Orthorhombic AgCu5Pb2 from first principles

AgCu5Pb2 was modelled from AgCu5Sn2 (Amm2; itself made from Cu3Sn by substitution) by replacing Sn by Pb.

How was it computed?
The geometry is from PBE (VASP, 500 eV cutoff) under symmetry constraints. Values from the machine-learned potential SevenNet-l3i5 follow a separate relaxation.

Computing times, on virtual CPUs of a shared server
Method | k-points | One run
PBE (VASP) | 9×8×8 | 3 min on 4 CPUs
LAK (VASP) | 9×8×8 | 7.8 min on 8 CPUs
SevenNet-l3i5 | n/a | under 1 s on 1 CPU
One run is the wall time to compute the 8-atom cell from scratch, at fixed geometry with those k-points, plus any analysis of its bands, orbitals and charges, which differs between methods.

The density of states is a broadened average over interpolated bands, and can be 20% or more from the value at the Fermi level itself.

Where are the atoms?
The crystal is orthorhombic (Amm2). Its primitive cell in JSON:
{"lattice_angstrom": [[4.3376, 0.0, 0.0], [0.0, 3.0633, 5.1256], [0.0, -3.0633, 5.1256]], "species": ["Cu", "Cu", "Cu", "Cu", "Cu", "Ag", "Pb", "Pb"], "fractional": [[0.5, 0.719, 0.1468], [0.5, 0.1468, 0.719], [0.0, 0.8707, 0.285], [0.0, 0.285, 0.8707], [0.5, 0.1473, 0.1473], [0.0, 0.8411, 0.8411], [0.5, 0.6509, 0.6509], [0.0, 0.3392, 0.3392]]}

What is known of its stability?
At 0 K, SevenNet-l3i5 finds almost no stiffness against one strain. In PBE it is unstable against its elements.

What does the calculation predict?
Formation energy (eV/atom): PBE gives 0.183, SevenNet-l3i5 gives 0.176
Volume per atom (Å³): PBE gives 17.03, SevenNet-l3i5 gives 16.86
Density of states at E_F (states/eV per atom): PBE gives 0.31

It has no band gap in PBE.